Relaxed structures: Ga2PN

The N and P atoms of Ga2PN were arranged in different patterns on the sites that they share. All patterns used one cell of 16 atoms with 8 of these sites, and the atoms and the lattice relaxed.

Ga2PN (Ima2), C2 order, relaxed in PBEsol (Quantum ESPRESSO):
{"group": "Ima2", "cell": {"a": 7.01, "b": 7.066, "c": 10.005}, "sites": [["Ga", "4b", 0.25, 0.5172, 0.7621], ["Ga", "4b", 0.25, 0.5245, 0.2361], ["Ga", "8c", 0.021, 0.727, 0], ["N", "4a", 0, 0, 0.3774], ["N", "4b", 0.25, 0.7491, 0.1227], ["P", "4a", 0, 0, 0.8766], ["P", "4b", 0.25, 0.2478, 0.1253]]}

Ga2PN (Ima2), C2 order, relaxed in LDA (SIESTA):
{"group": "Ima2", "cell": {"a": 6.983, "b": 7.039, "c": 9.96}, "sites": [["Ga", "4b", 0.25, 0.517, 0.7619], ["Ga", "4b", 0.25, 0.5246, 0.2362], ["Ga", "8c", 0.0209, 0.7271, 0], ["N", "4a", 0, 0, 0.3773], ["N", "4b", 0.25, 0.7496, 0.1228], ["P", "4a", 0, 0, 0.8765], ["P", "4b", 0.25, 0.2483, 0.1253]]}
